Relaxed structures: Ti2Pd2InGa

In Ti2Pd2InGa, every Pd atom was replaced by Cu, Zn or Ag. Each began in the structure of Ti2Pd2InGa, and the atoms and the lattice relaxed within its symmetry.

Ti2Cu2InGa (P-6m2), relaxed in PBEsol:
{"group": "P-6m2", "cell": {"a": 4.301, "c": 5.662}, "sites": [["Cu", "1c", "1/3", "2/3", 0], ["Cu", "1f", "2/3", "1/3", 0.5], ["Ga", "1e", "2/3", "1/3", 0], ["In", "1d", "1/3", "2/3", 0.5], ["Ti", "2g", 0, 0, 0.2414]]}

Ti2Zn2InGa (P-6m2), relaxed in PBEsol:
{"group": "P-6m2", "cell": {"a": 4.326, "c": 5.935}, "sites": [["Ga", "1e", "2/3", "1/3", 0], ["In", "1d", "1/3", "2/3", 0.5], ["Ti", "2g", 0, 0, 0.2355], ["Zn", "1c", "1/3", "2/3", 0], ["Zn", "1f", "2/3", "1/3", 0.5]]}

Ti2Ag2InGa (P-6m2), relaxed in PBEsol:
{"group": "P-6m2", "cell": {"a": 4.53, "c": 5.764}, "sites": [["Ag", "1c", "1/3", "2/3", 0], ["Ag", "1f", "2/3", "1/3", 0.5], ["Ga", "1e", "2/3", "1/3", 0], ["In", "1d", "1/3", "2/3", 0.5], ["Ti", "2g", 0, 0, 0.2414]]}

Ti2Cu2InGa (P-6m2), held on the lattice of Ti2Pd2InGa, relaxed in r2SCAN:
{"group": "P-6m2", "cell": {"a": 4.534, "c": 5.46}, "sites": [["Cu", "1c", "1/3", "2/3", 0], ["Cu", "1f", "2/3", "1/3", 0.5], ["Ga", "1e", "2/3", "1/3", 0], ["In", "1d", "1/3", "2/3", 0.5], ["Ti", "2g", 0, 0, 0.2431]]}

Ti2Cu2InGa (P-6m2), held on the lattice of Ti2Pd2InGa, relaxed in PBEsol:
{"group": "P-6m2", "cell": {"a": 4.507, "c": 5.407}, "sites": [["Cu", "1c", "1/3", "2/3", 0], ["Cu", "1f", "2/3", "1/3", 0.5], ["Ga", "1e", "2/3", "1/3", 0], ["In", "1d", "1/3", "2/3", 0.5], ["Ti", "2g", 0, 0, 0.2428]]}
